Relaxed structures: BaCuSeF

In BaCuSeF, every Se atom was replaced by S or Te. Each began in the structure of BaCuSeF, and the atoms and the lattice relaxed within its symmetry.

BaCuSeF (P4/nmm), relaxed in r2SCAN+D3(BJ) (VASP):
{"group": "P4/nmm", "origin": 2, "cell": {"a": 4.198, "c": 9.104}, "sites": [["Ba", "2c", 0.25, 0.25, 0.6718], ["Cu", "2a", 0.25, 0.75, 0], ["F", "2b", 0.25, 0.75, 0.5], ["Se", "2c", 0.25, 0.25, 0.1528]]}

BaCuSF (P4/nmm), relaxed in r2SCAN+D3(BJ) (VASP):
{"group": "P4/nmm", "origin": 2, "cell": {"a": 4.065, "c": 9.019}, "sites": [["Ba", "2c", 0.25, 0.25, 0.6797], ["Cu", "2a", 0.25, 0.75, 0], ["F", "2b", 0.25, 0.75, 0.5], ["S", "2c", 0.25, 0.25, 0.1442]]}

BaCuTeF (P4/nmm), relaxed in PBEsol (VASP):
{"group": "P4/nmm", "origin": 2, "cell": {"a": 4.363, "c": 9.261}, "sites": [["Ba", "2c", 0.25, 0.25, 0.6585], ["Cu", "2a", 0.25, 0.75, 0], ["F", "2b", 0.25, 0.75, 0.5], ["Te", "2c", 0.25, 0.25, 0.1614]]}

BaCuTeF (P4/nmm), relaxed in r2SCAN+D3(BJ) (VASP):
{"group": "P4/nmm", "origin": 2, "cell": {"a": 4.398, "c": 9.322}, "sites": [["Ba", "2c", 0.25, 0.25, 0.6574], ["Cu", "2a", 0.25, 0.75, 0], ["F", "2b", 0.25, 0.75, 0.5], ["Te", "2c", 0.25, 0.25, 0.1611]]}

BaCuTeF (P4/nmm), held on the lattice of BaCuSeF, relaxed in PBEsol (VASP):
{"group": "P4/nmm", "origin": 2, "cell": {"a": 4.168, "c": 9.04}, "sites": [["Ba", "2c", 0.25, 0.25, 0.6625], ["Cu", "2a", 0.25, 0.75, 0], ["F", "2b", 0.25, 0.75, 0.5], ["Te", "2c", 0.25, 0.25, 0.167]]}

BaCuTeF (P4/nmm), held on the lattice of BaCuSeF, relaxed in r2SCAN+D3(BJ) (VASP):
{"group": "P4/nmm", "origin": 2, "cell": {"a": 4.198, "c": 9.104}, "sites": [["Ba", "2c", 0.25, 0.25, 0.6615], ["Cu", "2a", 0.25, 0.75, 0], ["F", "2b", 0.25, 0.75, 0.5], ["Te", "2c", 0.25, 0.25, 0.166]]}
